Relaxed structures: Ag

One point defect at a time was put into pure Ag: Ag vacancy; Ag interstitial; N interstitial. The perfect cell has 27 atoms. Its lattice was held, and the atoms relaxed.

A neutral Ag interstitial in Ag (Fm-3m), 27-atom cell, relaxed in PBEsol (Quantum ESPRESSO):
{"group": "Fm-3m", "cell": {"a": 12.169}, "sites": [["Ag", "4a", 0, 0, 0], ["Ag", "4b", 0, 0, 0.5], ["Ag", "24e", 0, 0, 0.3008], ["Ag", "32f", 0.1659, 0.1659, 0.3341], ["Ag", "48h", 0, 0.1682, 0.1682]]}
